Relaxed structures: BeS

In BeS, every S atom was replaced by O, Se or Te. Each began in the structure of BeS, and the atoms and the lattice relaxed within its symmetry.

BeS (F-43m), relaxed in r2SCAN+D4 (VASP):
{"group": "F-43m", "cell": {"a": 4.856}, "sites": [["Be", "4a", 0, 0, 0], ["S", "4d", 0.25, 0.25, 0.75]]}

BeO (F-43m), relaxed in r2SCAN+D4 (VASP):
{"group": "F-43m", "cell": {"a": 3.791}, "sites": [["Be", "4a", 0, 0, 0], ["O", "4d", 0.25, 0.25, 0.75]]}

BeSe (F-43m), relaxed in r2SCAN+D4 (VASP):
{"group": "F-43m", "cell": {"a": 5.15}, "sites": [["Be", "4a", 0, 0, 0], ["Se", "4d", 0.25, 0.25, 0.75]]}

BeTe (F-43m), relaxed in r2SCAN+D4 (VASP):
{"group": "F-43m", "cell": {"a": 5.64}, "sites": [["Be", "4a", 0, 0, 0], ["Te", "4d", 0.25, 0.25, 0.75]]}

BeSe (F-43m), held on the lattice of BeS, relaxed in PBEsol (VASP):
{"group": "F-43m", "cell": {"a": 4.841}, "sites": [["Be", "4a", 0, 0, 0], ["Se", "4d", 0.25, 0.25, 0.75]]}

BeSe (F-43m), held on the lattice of BeS, relaxed in r2SCAN+D4 (VASP):
{"group": "F-43m", "cell": {"a": 4.856}, "sites": [["Be", "4a", 0, 0, 0], ["Se", "4d", 0.25, 0.25, 0.75]]}
